Relaxed structures: Cd2ZnTe3

In Cd2ZnTe3, every Te atom was replaced by S or Se. Each began in the structure of Cd2ZnTe3, and the atoms and the lattice relaxed within its symmetry.

Cd2ZnTe3 (P3m1), relaxed in PBEsol (VASP):
{"group": "P3m1", "cell": {"a": 4.485, "c": 11.05}, "sites": [["Cd", "1b", "1/3", "2/3", 0.9915], ["Cd", "1c", "2/3", "1/3", 0.3377], ["Te", "1a", 0, 0, 0.4302], ["Te", "1b", "1/3", "2/3", 0.7377], ["Te", "1c", "2/3", "1/3", 0.0847], ["Zn", "1a", 0, 0, 0.6682]]}

Cd2ZnTe3 (P3m1), relaxed in LDA (CP2K):
{"group": "P3m1", "cell": {"a": 4.453, "c": 10.979}, "sites": [["Cd", "1b", "1/3", "2/3", 0.9913], ["Cd", "1c", "2/3", "1/3", 0.3376], ["Te", "1a", 0, 0, 0.4306], ["Te", "1b", "1/3", "2/3", 0.7374], ["Te", "1c", "2/3", "1/3", 0.0846], ["Zn", "1a", 0, 0, 0.6685]]}

Cd2ZnS3 (P3m1), relaxed in LDA (CP2K):
{"group": "P3m1", "cell": {"a": 3.969, "c": 9.854}, "sites": [["Cd", "1b", "1/3", "2/3", 0.9882], ["Cd", "1c", "2/3", "1/3", 0.3387], ["S", "1a", 0, 0, 0.4352], ["S", "1b", "1/3", "2/3", 0.7339], ["S", "1c", "2/3", "1/3", 0.0858], ["Zn", "1a", 0, 0, 0.6681]]}

Cd2ZnSe3 (P3m1), relaxed in PBEsol (VASP):
{"group": "P3m1", "cell": {"a": 4.19, "c": 10.352}, "sites": [["Cd", "1b", "1/3", "2/3", 0.99], ["Cd", "1c", "2/3", "1/3", 0.3384], ["Se", "1a", 0, 0, 0.4326], ["Se", "1b", "1/3", "2/3", 0.7358], ["Se", "1c", "2/3", "1/3", 0.0852], ["Zn", "1a", 0, 0, 0.6681]]}

Cd2ZnSe3 (P3m1), relaxed in LDA (CP2K):
{"group": "P3m1", "cell": {"a": 4.152, "c": 10.269}, "sites": [["Cd", "1b", "1/3", "2/3", 0.9896], ["Cd", "1c", "2/3", "1/3", 0.3382], ["Se", "1a", 0, 0, 0.433], ["Se", "1b", "1/3", "2/3", 0.7355], ["Se", "1c", "2/3", "1/3", 0.0851], ["Zn", "1a", 0, 0, 0.6685]]}
